Computed properties of Sc8FeRu3Pd4 (I4/mmm)

Sc8FeRu3Pd4 was built from Sc2RuPd (P4/mmm) by replacing 25% of the Ru by Fe in an ordered pattern.

Method
We optimised the atoms and lattice with plane-wave r2SCAN in VASP, keeping the symmetry. We then ran TM (VASP) on the result. For comparison we relaxed it with PBEsol (VASP) and the machine-learned potential SevenNet-0.

Computing times, on virtual CPUs of a shared Intel Xeon server
Method | k-points | One run
r2SCAN (VASP) | 5×5×5 | 2.9 min on 6 CPUs
PBEsol (VASP) | 5×5×5 | 2.1 min on 6 CPUs
TM (VASP) | 5×5×5 | 4.9 min on 4 CPUs
SevenNet-0 | n/a | under 1 s on 1 CPU
One run is the wall time to compute the 16-atom cell from scratch, at fixed geometry with those k-points, plus any analysis of its bands, orbitals and charges, which differs between methods.

In a related crystal, the density of states within 0.4 eV of E_F still moved on a denser k-mesh. The properties listed below are for a state with no moment on Fe. TM is Tao and Mo's meta-GGA, which comes from an expansion of the density matrix. The density of states is a broadened average over interpolated bands, and can be 20% or more from the value at the Fermi level itself.

Structure
Tetragonal, I4/mmm (No. 139), with a = 6.497 Å, c = 12.804 Å
Sc 16m (0.252, 0.252, 0.1185)
Fe 2b (0, 0, 1/2)
Ru 4c (0, 1/2, 0), 2a (0, 0, 0)
Pd 4e (0, 0, 0.2499), 4d (0, 1/2, 1/4)

Properties
Property | r2SCAN | PBEsol | SevenNet-0 | TM
Formation energy (eV/atom) | −0.759 | −0.730 | −0.775 | n/a
Volume per atom (Å³) | 16.89 | 16.40 | 17.12 | n/a
Bulk modulus (GPa) | n/a | n/a | 135 | n/a
Density of states within 0.4 eV of E_F (states/eV per atom) | 0.31 | 0.37 | n/a | 0.36

It has no band gap in r2SCAN.

Stability
At 0 K, SevenNet-0 finds no imaginary vibration in a supercell of 64 atoms.